Au2Ag3In5Bi2 (Cm)

This crystal was modelled from Au2Ag3In5Sn2 (Cm; itself made from AgIn3 by substitution) by replacing Sn by Bi.

How was it computed?
We optimised the atoms and lattice with plane-wave PBEsol in VASP, keeping the symmetry.

Computing times, on virtual CPUs of a shared server
Method | k-points | One run
PBEsol (VASP) | 7×7×3 | 2.7 min on 6 CPUs
r2SCAN (VASP) | 7×7×3 | 4.2 min on 16 CPUs
One run is the wall time to compute the 12-atom cell from scratch, at fixed geometry with those k-points, plus any analysis of its bands, orbitals and charges, which differs between methods.

A machine-learned potential finds that this structure, once disturbed, distorts and gains at least 9 meV per atom. The density of states is a broadened average over interpolated bands, and can be 20% or more from the value at the Fermi level itself.

What does the calculation predict?
Property | PBEsol
Formation energy (eV/atom) | 0.012
Volume per atom (Å³) | 23.15
Density of states within 0.4 eV of E_F (states/eV per atom) | 0.37

It has no band gap in PBEsol. The machine-learned potential PET-OMAD-S has no result, as it relaxes the parent to another structure.

Where are the atoms?
{"space_group": "Cm (No. 8)", "abc_angstrom": [11.516, 4.246, 12.318], "angles": [90, 112.73, 90], "sites": [["Ag", "2a", 0.9867, 0, 0.0219], ["Ag", "2a", 0.6933, 0, 0.6409], ["Ag", "2a", 0.2789, 0, 0.2664], ["In", "2a", 0.2739, 0, 0.8184], ["In", "2a", 0.4212, 0, 0.5757], ["In", "2a", 0.0686, 0, 0.4941], ["In", "2a", 0.749, 0, 0.4254], ["In", "2a", 0.9499, 0, 0.241], ["Bi", "2a", 0.6595, 0, 0.9789], ["Bi", "2a", 0.9671, 0, 0.778], ["Au", "2a", 0.3451, 0, 0.0682], ["Au", "2a", 0.6068, 0, 0.191]]}